Relaxed structures: K2SnCl6

A uniaxial stress strained K2SnCl6 along [001]. Positive strain is tensile. The atoms and the rest of the lattice relaxed, so that the only stress is the imposed one.

K2SnCl6 (P4/mnc), unstable to distortion according to a learned potential, relaxed in r2SCAN (VASP):
{"group": "P4/mnc", "cell": {"a": 6.973, "c": 10.321}, "sites": [["Cl", "4e", 0, 0, 0.238], ["Cl", "8h", 0.1985, 0.7114, 0], ["K", "4d", 0, 0.5, 0.25], ["Sn", "2a", 0, 0, 0]]}

K2SnCl6 (P4/mnc), -3% uniaxial strain along [001], relaxed in r2SCAN (VASP):
{"group": "P4/mnc", "cell": {"a": 7.055, "c": 10.012}, "sites": [["Cl", "4e", 0, 0, 0.2438], ["Cl", "8h", 0.2037, 0.7195, 0], ["K", "4d", 0, 0.5, 0.25], ["Sn", "2a", 0, 0, 0]]}

K2SnCl6 (P4/mnc), -3% uniaxial strain along [001], relaxed in PBE (VASP):
{"group": "P4/mnc", "cell": {"a": 7.269, "c": 10.206}, "sites": [["Cl", "4e", 0, 0, 0.2414], ["Cl", "8h", 0.1901, 0.7176, 0], ["K", "4d", 0, 0.5, 0.25], ["Sn", "2a", 0, 0, 0]]}

K2SnCl6 (P4/mnc), -1.5% uniaxial strain along [001], relaxed in r2SCAN (VASP):
{"group": "P4/mnc", "cell": {"a": 7.012, "c": 10.167}, "sites": [["Cl", "4e", 0, 0, 0.2408], ["Cl", "8h", 0.2008, 0.7151, 0], ["K", "4d", 0, 0.5, 0.25], ["Sn", "2a", 0, 0, 0]]}

K2SnCl6 (P4/mnc), -1.5% uniaxial strain along [001], relaxed in PBE (VASP):
{"group": "P4/mnc", "cell": {"a": 7.224, "c": 10.364}, "sites": [["Cl", "4e", 0, 0, 0.2384], ["Cl", "8h", 0.1888, 0.7145, 0], ["K", "4d", 0, 0.5, 0.25], ["Sn", "2a", 0, 0, 0]]}

K2SnCl6 (P4/mnc), +1.5% uniaxial strain along [001], relaxed in r2SCAN (VASP):
{"group": "P4/mnc", "cell": {"a": 6.937, "c": 10.476}, "sites": [["Cl", "4e", 0, 0, 0.2352], ["Cl", "8h", 0.1965, 0.7083, 0], ["K", "4d", 0, 0.5, 0.25], ["Sn", "2a", 0, 0, 0]]}

K2SnCl6 (P4/mnc), +1.5% uniaxial strain along [001], relaxed in PBE (VASP):
{"group": "P4/mnc", "cell": {"a": 7.144, "c": 10.68}, "sites": [["Cl", "4e", 0, 0, 0.2326], ["Cl", "8h", 0.1867, 0.7093, 0], ["K", "4d", 0, 0.5, 0.25], ["Sn", "2a", 0, 0, 0]]}

K2SnCl6 (P4/mnc), +3% uniaxial strain along [001], relaxed in r2SCAN (VASP):
{"group": "P4/mnc", "cell": {"a": 6.904, "c": 10.631}, "sites": [["Cl", "4e", 0, 0, 0.2325], ["Cl", "8h", 0.1948, 0.7055, 0], ["K", "4d", 0, 0.5, 0.25], ["Sn", "2a", 0, 0, 0]]}

K2SnCl6 (P4/mnc), +3% uniaxial strain along [001], relaxed in PBE (VASP):
{"group": "P4/mnc", "cell": {"a": 7.109, "c": 10.837}, "sites": [["Cl", "4e", 0, 0, 0.2299], ["Cl", "8h", 0.1858, 0.7071, 0], ["K", "4d", 0, 0.5, 0.25], ["Sn", "2a", 0, 0, 0]]}

K2SnCl6 (P4/mnc), +3% uniaxial strain along [001], other dimensions held, relaxed in r2SCAN (VASP):
{"group": "P4/mnc", "cell": {"a": 6.972, "c": 10.631}, "sites": [["Cl", "4e", 0, 0, 0.2323], ["Cl", "8h", 0.1929, 0.7077, 0], ["K", "4d", 0, 0.5, 0.25], ["Sn", "2a", 0, 0, 0]]}

K2SnCl6 (P4/mnc), +3% uniaxial strain along [001], other dimensions held, relaxed in PBE (VASP):
{"group": "P4/mnc", "cell": {"a": 7.182, "c": 10.837}, "sites": [["Cl", "4e", 0, 0, 0.2297], ["Cl", "8h", 0.1821, 0.7084, 0], ["K", "4d", 0, 0.5, 0.25], ["Sn", "2a", 0, 0, 0]]}
